Crystal record: BaCaAg4 (Pmma)

BaCaAg4 was built from BaZn2 (C2/c) by replacing Zn by Ag, then making a 2 + 2 superlattice of Ba and Ca (10-10) planes.

Structure relaxed by r2SCAN in the program VASP. Also run on that structure: v2-sregTM (VASP). Relaxed separately: PBEsol (VASP).

Computing times, on virtual CPUs of a shared Intel Xeon server
Method | k-points | One run
r2SCAN (VASP) | 7×7×2 | 4.1 min on 12 CPUs
PBEsol (VASP) | 7×7×2 | 3.7 min on 4 CPUs
v2-sregTM (VASP) | 7×7×2 | 3.4 min on 6 CPUs
One run is the wall time to compute the 12-atom cell from scratch, at fixed geometry with those k-points, plus any analysis of its bands, orbitals and charges, which differs between methods.

A machine-learned potential finds that this structure, once disturbed, distorts and gains at least 17 meV per atom. Optical values are for the mean permittivity over polarisations, from direct transitions, broadened by 0.1 eV or more, and lack excitons, local fields and phonons. They have a k-mesh of their own (10×10×4), which can leave them a few per cent off. Free electrons have Gaussian fillings of 0.2 eV here, and an assumed damping of 0.1 eV. In tests on known metals, the reflectance of orange or red light was typically 5 points off, but up to 30 in coloured ones such as copper and gold. In tests on known crystals, the index and extinction at 193 nm were typically 0.1 off, and at times 0.6. v2-sregTM is a simplified and regularised form of Tao and Mo's meta-GGA. The density of states is a broadened average over interpolated bands, and can be 20% or more from the value at the Fermi level itself.

The crystal is orthorhombic (Pmma). Its primitive cell in POSCAR format:
BaCaAg4
1.0
0 -3.9588 0
-4.8215 0 0
0 0 -16.6412
Ag Ca Ba
8 2 2
Direct
0.5 0.5 0.8386
0.5 0.5 0.3296
0.5 0 0.0731
0.5 0 0.5951
0.5 0 0.9114
0.5 0 0.4204
0.5 0.5 0.1549
0.5 0.5 0.6769
0 0.5 0.9937
0 0 0.7563
0 0.5 0.506
0 0 0.244

Property | Method and value
Formation energy (eV/atom) | r2SCAN gives −0.241, PBEsol gives −0.213
Volume per atom (Å³) | r2SCAN gives 26.47, PBEsol gives 25.15
Reflectance at 589 nm (%) | r2SCAN gives 64.7, PBEsol gives 66.0, v2-sregTM gives 66.8
Refractive index at 589 nm | r2SCAN gives 1.59, PBEsol gives 1.55, v2-sregTM gives 1.37
Extinction coefficient at 193 nm | r2SCAN gives 1.42, PBEsol gives 1.39, v2-sregTM gives 1.30
Density of states within 0.4 eV of E_F (states/eV per atom) | r2SCAN gives 0.43, PBEsol gives 0.43, v2-sregTM gives 0.45

It has no band gap in r2SCAN.